Relaxed structures: Sc2Te3

In Sc2Te3, every Sc atom was replaced by Ga, In or La. Each began in the structure of Sc2Te3, and the atoms and the lattice relaxed within its symmetry.

Sc2Te3 (Fddd), relaxed in PBEsol (VASP):
{"group": "Fddd", "origin": 2, "cell": {"a": 8.143, "b": 11.525, "c": 24.362}, "sites": [["Sc", "16g", 0.125, 0.125, 0.376], ["Sc", "16g", 0.125, 0.125, 0.543], ["Te", "16e", 0.1175, 0.375, 0.375], ["Te", "32h", 0.1225, 0.3733, 0.2091]]}

Ga2Te3 (Fddd), unstable to distortion according to a learned potential, relaxed in PBEsol (VASP):
{"group": "Fddd", "origin": 2, "cell": {"a": 7.776, "b": 11.342, "c": 23.868}, "sites": [["Ga", "16g", 0.125, 0.125, 0.384], ["Ga", "16g", 0.125, 0.125, 0.5484], ["Te", "16e", 0.1064, 0.375, 0.375], ["Te", "32h", 0.1114, 0.3684, 0.5395]]}

In2Te3 (Fddd), unstable to distortion according to a learned potential, relaxed in PBEsol (VASP):
{"group": "Fddd", "origin": 2, "cell": {"a": 8.214, "b": 12.038, "c": 25.284}, "sites": [["In", "16g", 0.125, 0.125, 0.3823], ["In", "16g", 0.125, 0.125, 0.5502], ["Te", "16e", 0.1029, 0.375, 0.375], ["Te", "32h", 0.1131, 0.3643, 0.5405]]}

Ga2Te3 (Fddd), held on the lattice of Sc2Te3, relaxed in PBEsol (VASP):
{"group": "Fddd", "origin": 2, "cell": {"a": 8.148, "b": 11.511, "c": 24.33}, "sites": [["Ga", "16g", 0.125, 0.125, 0.3803], ["Ga", "16g", 0.125, 0.125, 0.5588], ["Te", "16e", 0.1018, 0.375, 0.375], ["Te", "32h", 0.1175, 0.3539, 0.5428]]}
